Relaxed structures: RbAuI4O12

One point defect at a time was put into RbAuI4O12: O vacancy (site 3 of 6); O vacancy (site 6 of 6); Au interstitial. The perfect cell has 36 atoms. Its lattice was held, and the atoms relaxed.

RbAuI4O12 (P1), relaxed in HSE06:
36
Lattice="6.8869 -2.887 0.0718 4.1913 2.887 8.0206 -2.6956 -5.7741 7.9489" pbc="T T T"
O 2.264 -1.014 1.595
O 4.762 -1.933 2.243
O 7.36 -1.837 3.265
O 3.51 0.71 3.783
Au 5.539 -1.818 4.046
O 0.682 -2.177 4.238
O 3.718 -1.838 4.827
I 3.04 -0.141 5.284
O 6.317 -1.933 5.849
O 4.352 -5.442 6.387
O 1.927 -3.901 6.426
O 4.352 0.332 6.387
O 8.814 -1.014 6.497
I 0.238 -3.373 6.65
I 7.125 -0.486 6.722
O 1.576 -6.972 7.707
O 1.576 -1.198 7.707
Rb 4.191 -2.979 8.02
Rb 4.191 2.795 8.02
O -0.081 -4.085 8.262
O 6.806 -1.198 8.334
I 1.258 -6.26 9.319
I 8.145 -3.373 9.391
O 6.455 -3.901 9.616
O 4.03 -5.441 9.656
O 4.03 0.333 9.656
O 2.066 -1.933 10.192
I 5.343 -5.914 10.757
I 5.343 -0.14 10.757
O 4.665 -1.837 11.214
O 7.701 -2.177 11.804
Au 2.844 -1.818 11.995
O 4.874 -5.064 12.259
O 7.909 -4.725 12.848
I 7.231 -3.028 13.304
O 3.621 -1.933 13.798

RbAuI4O12 (started in P1), relaxed in PBEsol (doubtful: it relaxed to a cell whose proportions differ from the given one's by over 8%):
{"group": "C2", "cell": {"a": 13.434, "b": 5.637, "c": 8.104, "beta": 108.03}, "sites": [["Au", "2a", 0, 0.1713, 0], ["I", "4c", 0.157, 0.4794, 0.8465], ["I", "4c", 0.1791, 0.4276, 0.3366], ["O", "4c", 0.0289, 0.5532, 0.7029], ["O", "4c", 0.0998, 0.1533, 0.2362], ["O", "4c", 0.1215, 0.168, 0.9087], ["O", "4c", 0.1517, 0.6297, 0.0438], ["O", "4c", 0.1997, 0.8272, 0.6954], ["O", "4c", 0.2011, 0.2978, 0.5527], ["Rb", "2b", 0, 0.9972, 0.5]]}

RbAuI4O12 (P1), relaxed in r2SCAN:
36
Lattice="6.8233 -2.7765 0.0255 4.0993 2.7765 7.955 -2.724 -5.553 7.9295" pbc="T T T"
Rb 0 -0.001 0
O 2.225 -0.923 1.568
O 4.713 -1.939 2.157
O 7.323 -1.854 3.27
Au 5.461 -1.838 3.99
O 0.621 -2.022 4.212
O 3.599 -1.854 4.711
I 2.934 -0.14 5.211
O 6.209 -1.939 5.823
O 4.246 -5.278 6.358
O 1.875 -3.699 6.386
O 8.698 -0.923 6.412
O 4.246 0.275 6.358
I 0.165 -3.192 6.614
I 6.989 -0.416 6.64
O 1.498 -6.662 7.627
O 1.498 -1.109 7.627
Rb 4.099 -2.777 7.955
O -0.122 -3.886 8.258
O 6.701 -1.109 8.284
I 1.21 -5.969 9.27
I 8.033 -3.192 9.296
O 6.324 -3.699 9.523
O 3.953 -5.279 9.551
O 3.953 0.274 9.551
O 1.989 -1.939 10.087
I 5.265 -5.693 10.699
I 5.265 -0.14 10.699
O 4.599 -1.854 11.199
O 0.754 -4.798 11.672
O 7.578 -2.022 11.697
Au 2.737 -1.838 11.92
O 4.72 -4.798 12.167
O 7.699 -4.631 12.666
I 7.033 -2.917 13.166
O 3.485 -1.939 13.753

A neutral O vacancy (site 3 of 6) in RbAuI4O12 (P1), 36-atom cell, relaxed in HSE06:
35
Lattice="6.8869 -2.887 0.0718 4.1913 2.887 8.0206 -2.6956 -5.7741 7.9489" pbc="T T T"
O 2.26 -1.017 1.508
O 4.846 -1.785 2.133
O 3.132 0.639 3.811
Au 5.668 -1.622 3.921
O 0.745 -2.075 4.194
O 3.771 -1.901 4.784
I 3.019 -0.292 5.333
O 6.521 -1.871 5.689
O 4.429 0.3 6.252
O 4.364 -5.426 6.383
O 1.948 -3.861 6.425
I 0.259 -3.347 6.667
O 8.846 -1.044 6.695
I 7.155 -0.504 6.782
O 1.577 -6.822 7.638
O 1.502 -1.307 7.75
Rb 4.26 2.729 7.843
Rb 4.217 -2.991 8.025
O -0.082 -4.081 8.266
O 6.669 -1.304 8.313
I 1.225 -6.153 9.257
I 8.07 -3.472 9.439
O 4.032 0.365 9.645
O 6.415 -4.062 9.704
O 3.852 -5.233 9.761
O 2.102 -1.97 10.222
I 5.36 -0.094 10.731
I 4.996 -6.028 10.888
O 4.696 -1.783 11.235
O 7.744 -2.247 11.773
Au 2.878 -1.812 12.02
O 4.968 -5.015 12.372
O 7.954 -4.747 12.906
I 7.256 -3.044 13.299
O 3.662 -1.921 13.812

A neutral O vacancy (site 3 of 6) in RbAuI4O12 (P1), 36-atom cell, relaxed in PBEsol (doubtful: it relaxed to a cell whose proportions differ from the given one's by over 8%):
35
Lattice="6.7164 -2.8183 0.0874 4.108 2.8183 7.7606 -2.6085 -5.6365 7.6732" pbc="T T T"
O 2.157 -0.979 1.467
O 4.763 -1.835 1.985
O 3.092 0.717 3.6
Au 5.556 -1.671 3.789
O 0.681 -1.992 4.156
O 3.605 -1.908 4.564
I 2.892 -0.245 5.141
O 6.329 -1.917 5.599
O 4.342 0.28 6.09
O 4.262 -5.325 6.21
O 1.95 -3.767 6.234
I 0.24 -3.208 6.466
O 8.685 -1.008 6.461
I 6.974 -0.435 6.59
O 1.528 -6.659 7.264
O 1.486 -1.237 7.374
Rb 4.155 -2.834 7.736
O -0.068 -3.943 8.12
O 6.576 -1.234 8.195
I 1.24 -5.964 8.928
I 7.938 -3.317 9.133
O 3.966 0.305 9.315
O 3.802 -5.138 9.369
O 6.252 -3.924 9.391
O 2.12 -1.995 9.805
I 5.33 -0.087 10.425
I 4.997 -5.876 10.524
O 4.71 -1.834 10.949
O 7.654 -2.155 11.307
Au 2.842 -1.857 11.631
O 4.816 -4.866 12.047
O 7.698 -4.714 12.431
I 7.04 -2.956 12.837
O 3.569 -1.954 13.449
Rb 1.533 -2.881 15.313

A neutral O vacancy (site 3 of 6) in RbAuI4O12 (P1), 36-atom cell, relaxed in r2SCAN:
35
Lattice="6.8233 -2.7765 0.0255 4.0993 2.7765 7.955 -2.724 -5.553 7.9295" pbc="T T T"
O 2.187 -0.898 1.519
O 4.749 -1.828 2.069
O 3.141 0.694 3.793
Au 5.59 -1.675 3.868
O 0.671 -1.883 4.135
O 3.661 -1.915 4.706
I 2.929 -0.286 5.292
O 6.405 -1.9 5.675
O 4.335 0.244 6.279
O 4.236 -5.28 6.376
O 1.886 -3.653 6.366
I 0.18 -3.159 6.628
O 8.737 -0.941 6.554
I 7.023 -0.437 6.688
O 1.461 -6.543 7.58
O 1.441 -1.198 7.669
Rb 4.134 -2.798 7.963
O -0.124 -3.862 8.266
O 6.615 -1.207 8.275
I 1.164 -5.881 9.228
I 7.981 -3.279 9.348
O 3.961 0.277 9.518
O 3.824 -5.164 9.567
O 6.304 -3.839 9.62
O 2.043 -1.976 10.115
I 5.286 -0.09 10.666
I 4.937 -5.865 10.804
O 4.642 -1.789 11.245
O 7.651 -2.074 11.68
Au 2.774 -1.828 11.949
O 4.77 -4.765 12.237
O 7.736 -4.653 12.708
I 7.057 -2.932 13.151
O 3.511 -1.921 13.778
Rb 1.408 -2.799 15.748

A neutral O vacancy (site 6 of 6) in RbAuI4O12 (P1), 36-atom cell, relaxed in HSE06:
35
Lattice="6.8869 -2.887 0.0718 4.1913 2.887 8.0206 -2.6956 -5.7741 7.9489" pbc="T T T"
O 4.722 -1.989 2.296
O 7.36 -1.838 3.293
O 3.405 0.728 3.758
Au 5.529 -1.772 4.075
O 0.712 -2.306 4.373
O 3.709 -1.769 4.869
I 3.007 -0.072 5.309
O 6.307 -1.858 5.89
O 4.338 -5.56 6.385
O 4.334 0.463 6.36
O 1.885 -4.03 6.506
O 8.807 -0.95 6.491
I 0.193 -3.49 6.669
I 7.128 -0.39 6.751
O 1.613 -1.11 7.637
O 1.445 -7.151 7.678
Rb 4.206 -3.058 7.986
Rb 10.968 -0.001 8.143
O -0.213 -4.254 8.241
O 6.836 -1.113 8.375
I 1.137 -6.325 9.314
I 8.175 -3.302 9.319
O 4.168 -5.452 9.639
O 6.515 -3.875 9.572
O 4.302 0.494 9.716
O 2.162 -1.852 10.083
I 5.409 -5.936 10.798
I 5.463 -0.179 10.875
O 4.704 -1.861 11.142
O 7.614 -2.117 11.857
Au 2.865 -1.815 11.91
O 4.914 -5.036 12.264
O 7.916 -4.736 12.705
I 7.204 -3.092 13.297
O 3.6 -2 13.728

A neutral O vacancy (site 6 of 6) in RbAuI4O12 (P1), 36-atom cell, relaxed in PBEsol (doubtful: it relaxed to a cell whose proportions differ from the given one's by over 8%):
35
Lattice="6.7164 -2.8183 0.0874 4.108 2.8183 7.7606 -2.6085 -5.6365 7.6732" pbc="T T T"
O 4.641 -2.016 2.13
I 1.31 -2.952 2.779
O 7.282 -1.896 3.251
Au 5.402 -1.834 3.935
O 0.628 -2.188 4.298
O 3.535 -1.831 4.63
I 2.869 -0.075 5.096
O 6.137 -1.921 5.772
O 4.234 -5.424 6.219
O 4.229 0.385 6.181
O 1.903 -3.875 6.301
O 8.649 -0.941 6.296
I 0.19 -3.301 6.474
I 6.942 -0.344 6.538
O 1.431 -6.925 7.282
O 1.553 -1.07 7.279
Rb 4.123 -2.899 7.736
Rb 4.041 -8.4 7.795
O -0.163 -4.082 8.103
O 6.705 -1.071 8.226
I 1.129 -6.11 8.981
I 8.001 -3.152 9.017
O 4.074 -5.353 9.32
O 6.325 -3.769 9.281
O 4.209 0.47 9.354
O 2.166 -1.86 9.683
I 5.368 -5.783 10.475
O 4.706 -1.875 10.85
O 0.802 -4.905 11.211
O 7.532 -2.024 11.379
Au 2.826 -1.826 11.53
O 4.76 -4.9 11.965
O 7.669 -4.688 12.264
I 6.99 -2.978 12.845
O 3.517 -1.991 13.372

A neutral O vacancy (site 6 of 6) in RbAuI4O12 (P1), 36-atom cell, relaxed in r2SCAN:
35
Lattice="6.8233 -2.7765 0.0255 4.0993 2.7765 7.955 -2.724 -5.553 7.9295" pbc="T T T"
O 4.672 -2.014 2.194
O 7.331 -1.871 3.259
Au 5.463 -1.817 4
O 0.619 -2.097 4.318
O 3.608 -1.819 4.756
I 2.917 -0.106 5.245
O 6.221 -1.893 5.839
O 4.229 -5.362 6.377
O 8.704 -0.878 6.38
O 4.234 0.361 6.362
O 1.843 -3.779 6.457
I 0.132 -3.267 6.646
I 7 -0.34 6.639
O 1.386 -6.808 7.581
O 1.517 -1.054 7.588
Rb 4.119 -2.829 7.934
Rb 4.018 -8.254 7.994
O -0.227 -4.013 8.257
O 6.728 -1.032 8.3
I 8.058 -3.119 9.245
I 1.067 -6.05 9.267
O 4.08 -5.304 9.506
O 6.373 -3.659 9.51
O 4.138 0.422 9.586
O 2.067 -1.855 10.014
I 5.318 -5.711 10.715
I 5.336 -0.139 10.789
O 4.632 -1.854 11.145
O 0.693 -4.813 11.659
O 7.532 -1.971 11.75
Au 2.755 -1.817 11.864
O 4.721 -4.785 12.148
O 7.71 -4.631 12.574
I 7.016 -2.956 13.17
O 3.472 -1.976 13.709

A neutral Au interstitial in RbAuI4O12 (P1), 36-atom cell, spin-polarized, relaxed in HSE06:
37
Lattice="6.8869 -2.887 0.0718 4.1913 2.887 8.0206 -2.6956 -5.7741 7.9489" pbc="T T T"
Rb 6.857 -2.942 0.243
O 2.283 -0.957 1.747
O 4.798 -1.826 2.379
O 7.371 -1.705 3.481
Au 5.603 -4.762 4.149
O 0.739 -2.02 4.073
O 3.577 -4.805 4.177
Au 5.524 -1.678 4.205
O 3.674 -1.712 4.931
I 2.989 0 5.323
O 6.248 -1.779 6.035
O 8.787 -0.828 6.514
O 4.264 0.487 6.454
O 1.898 -3.988 6.57
O 4.152 -5.791 6.668
I 0.175 -3.569 6.793
I 7.113 -0.341 6.882
O 1.543 -1.19 7.554
O 1.538 -6.952 7.836
Rb 4.248 -3.029 8.026
O -0.09 -4.145 8.47
O 6.944 -1.12 8.488
I 8.268 -3.524 9.319
I 1.26 -6.175 9.436
O 4.326 0.089 9.523
O 6.55 -3.9 9.638
O 4.08 -5.377 9.761
O 2.177 -2.104 10.004
I 5.579 -0.223 10.739
I 5.345 -5.785 10.937
O 4.949 -1.821 11.375
O 0.843 -4.974 11.766
Au 2.892 -1.975 12.001
O 4.756 -4.899 12.375
O 7.725 -4.655 12.673
I 7.098 -3.116 13.443
O 3.606 -2.133 14

A neutral Au interstitial in RbAuI4O12 (P1), 36-atom cell, spin-polarized, relaxed in PBEsol (doubtful: it relaxed to a cell whose proportions differ from the given one's by over 8%):
37
Lattice="6.7164 -2.8183 0.0874 4.108 2.8183 7.7606 -2.6085 -5.6365 7.6732" pbc="T T T"
Rb 6.687 -2.868 0.257
O 2.21 -0.957 1.624
O 4.731 -1.848 2.215
O 7.302 -1.736 3.4
O 3.485 -4.671 3.912
Au 5.491 -4.655 4.016
O 0.779 -1.942 4.047
Au 5.42 -1.742 4.064
O 3.529 -1.79 4.71
I 2.866 -0.025 5.095
O 6.116 -1.838 5.909
O 4.184 0.42 6.232
O 8.659 -0.827 6.29
O 1.869 -3.836 6.407
O 4.058 -5.586 6.455
I 0.121 -3.37 6.587
I 6.967 -0.301 6.671
O 1.508 -1.103 7.221
O 1.544 -6.778 7.43
Rb 4.151 -2.868 7.757
O -0.14 -3.936 8.307
O 6.884 -1.114 8.322
I 8.098 -3.352 9.036
I 1.288 -5.967 9.083
O 4.277 0.034 9.214
O 6.349 -3.732 9.343
O 3.972 -5.213 9.454
O 2.125 -2.095 9.65
I 5.584 -0.243 10.422
I 5.294 -5.602 10.614
O 4.91 -1.857 11.105
O 0.919 -4.881 11.234
Au 2.825 -1.95 11.624
O 4.584 -4.784 12.098
O 7.471 -4.598 12.254
I 6.845 -3.002 13.009
O 3.504 -2.099 13.607

A neutral Au interstitial in RbAuI4O12 (P1), 36-atom cell, spin-polarized, relaxed in r2SCAN:
37
Lattice="6.8233 -2.7765 0.0255 4.0993 2.7765 7.955 -2.724 -5.553 7.9295" pbc="T T T"
Rb 6.767 -2.759 0.263
O 2.227 -0.865 1.732
O 4.718 -1.806 2.324
O 7.311 -1.708 3.449
O 3.506 -4.606 4.098
Au 5.532 -4.604 4.086
O 0.736 -1.925 4.086
Au 5.443 -1.663 4.165
O 3.566 -1.705 4.87
I 2.885 0.025 5.279
O 6.174 -1.757 6.008
O 8.681 -0.678 6.405
O 1.851 -3.804 6.516
O 4.158 0.463 6.453
O 4.08 -5.622 6.591
I 0.107 -3.4 6.718
I 6.987 -0.242 6.814
O 1.471 -1.106 7.487
O 1.461 -6.622 7.782
Rb 4.167 -2.843 7.91
O -0.155 -3.919 8.434
O 6.887 -1.035 8.434
I 8.16 -3.36 9.232
I 1.191 -5.858 9.409
O 6.416 -3.681 9.543
O 4.243 0.024 9.462
O 3.974 -5.207 9.619
O 2.073 -2.127 9.911
I 5.516 -0.255 10.685
I 5.237 -5.551 10.839
O 4.873 -1.859 11.351
O 0.79 -4.704 11.724
Au 2.786 -2.021 11.918
O 4.56 -4.638 12.242
O 7.531 -4.577 12.496
I 6.904 -3.04 13.307
O 3.485 -2.154 13.931
